Relaxed structures: HgSnBi2

Films of HgSnBi2 with (110) faces were cut to different thicknesses. Each has the bulk's composition, and bare surfaces. The in-plane lattice was held at the bulk's, and all atoms relaxed.

The (110) surface of HgSnBi2 (Fm-3m), 5.4 Å film, relaxed in r2SCAN:
8
Lattice="5.4617 0 0 0 7.724 0 0 0 15.6937" pbc="T T F"
Hg 2.731 3.862 5.993
Sn 2.731 0 6.437
Bi 0 2.032 6.806
Bi 0 5.692 6.806
Bi 2.731 1.83 8.888
Bi 2.731 5.894 8.888
Sn 0 3.862 9.257
Hg 0 0 9.7

The (110) surface of HgSnBi2 (Fm-3m), 5.4 Å film, relaxed in PBEsol:
8
Lattice="5.3874 0 0 0 7.6189 0 0 0 15.6937" pbc="T T F"
Hg 2.694 3.809 6.164
Sn 2.694 0 6.431
Bi 0 2.015 6.787
Bi 0 5.604 6.787
Bi 2.694 1.795 8.906
Bi 2.694 5.824 8.906
Sn 0 3.809 9.263
Hg 0 0 9.53

The (110) surface of HgSnBi2 (Fm-3m), 8.1 Å film, relaxed in r2SCAN:
12
Lattice="5.4617 0 0 0 7.724 0 0 0 18.3874" pbc="T T F"
Hg 2.731 3.862 6.038
Sn 2.731 0 6.717
Bi 0 1.856 6.741
Bi 0 5.868 6.741
Hg 0 0 9.194
Bi 2.731 1.948 9.194
Sn 0 3.862 9.194
Bi 2.731 5.776 9.194
Bi 0 1.856 11.646
Bi 0 5.868 11.646
Sn 2.731 0 11.671
Hg 2.731 3.862 12.35

The (110) surface of HgSnBi2 (Fm-3m), 8.1 Å film, relaxed in PBEsol:
12
Lattice="5.3874 0 0 0 7.6189 0 0 0 18.3874" pbc="T T F"
Hg 2.694 3.809 6.219
Sn 2.694 0 6.683
Bi 0 1.9 6.704
Bi 0 5.719 6.704
Hg 0 0 9.194
Bi 2.694 1.916 9.194
Sn 0 3.809 9.194
Bi 2.694 5.703 9.194
Sn 2.694 0 11.704
Bi 0 1.9 11.684
Bi 0 5.719 11.684
Hg 2.694 3.809 12.168

The (110) surface of HgSnBi2 (Fm-3m), 10.8 Å film, relaxed in r2SCAN:
16
Lattice="5.4617 0 0 0 7.724 0 0 0 21.0811" pbc="T T F"
Hg 2.731 3.862 5.633
Sn 2.731 0 5.847
Bi 0 1.871 6.466
Bi 0 5.853 6.466
Bi 2.731 1.628 8.489
Bi 2.731 6.096 8.489
Sn 0 3.862 8.862
Hg 0 0 9.965
Hg 2.731 3.862 11.116
Sn 2.731 0 12.219
Bi 0 2.234 12.593
Bi 0 5.49 12.593
Bi 2.731 1.991 14.615
Bi 2.731 5.733 14.615
Sn 0 3.862 15.234
Hg 0 0 15.448

The (110) surface of HgSnBi2 (Fm-3m), 10.8 Å film, relaxed in PBEsol:
16
Lattice="5.3874 0 0 0 7.6189 0 0 0 21.0811" pbc="T T F"
Hg 2.694 3.809 6.218
Sn 2.694 0 6.348
Bi 0 1.868 6.693
Bi 0 5.751 6.693
Bi 2.694 1.855 8.9
Bi 2.694 5.764 8.9
Sn 0 3.809 9.27
Hg 0 0 9.447
Hg 2.694 3.809 11.634
Sn 2.694 0 11.811
Bi 0 1.955 12.181
Bi 0 5.664 12.181
Bi 2.694 1.941 14.388
Bi 2.694 5.678 14.388
Sn 0 3.809 14.733
Hg 0 0 14.863

The (110) surface of HgSnBi2 (Fm-3m), 13.5 Å film, relaxed in r2SCAN:
20
Lattice="5.4617 0 0 0 7.724 0 0 0 23.7749" pbc="T T F"
Hg 2.731 3.862 5.786
Sn 2.731 0 6.278
Bi 0 1.977 6.738
Bi 0 5.747 6.738
Bi 2.731 1.794 8.791
Bi 2.731 5.93 8.791
Hg 0 0 9.238
Sn 0 3.862 9.219
Sn 2.731 0 11.887
Bi 0 1.7 11.887
Hg 2.731 3.862 11.887
Bi 0 6.024 11.887
Hg 0 0 14.537
Sn 0 3.862 14.556
Bi 2.731 1.794 14.984
Bi 2.731 5.93 14.984
Bi 0 1.977 17.037
Bi 0 5.747 17.037
Sn 2.731 0 17.497
Hg 2.731 3.862 17.989

The (110) surface of HgSnBi2 (Fm-3m), 13.5 Å film, relaxed in PBEsol:
20
Lattice="5.3874 0 0 0 7.6189 0 0 0 23.7749" pbc="T T F"
Hg 2.694 3.809 6.224
Sn 2.694 0 6.497
Bi 0 1.961 6.763
Bi 0 5.658 6.763
Bi 2.694 1.842 9.037
Bi 2.694 5.777 9.037
Hg 0 0 9.281
Sn 0 3.809 9.266
Sn 2.694 0 11.887
Bi 0 1.847 11.887
Hg 2.694 3.809 11.887
Bi 0 5.772 11.887
Hg 0 0 14.494
Sn 0 3.809 14.509
Bi 2.694 1.842 14.737
Bi 2.694 5.777 14.737
Bi 0 1.961 17.012
Bi 0 5.658 17.012
Sn 2.694 0 17.277
Hg 2.694 3.809 17.551
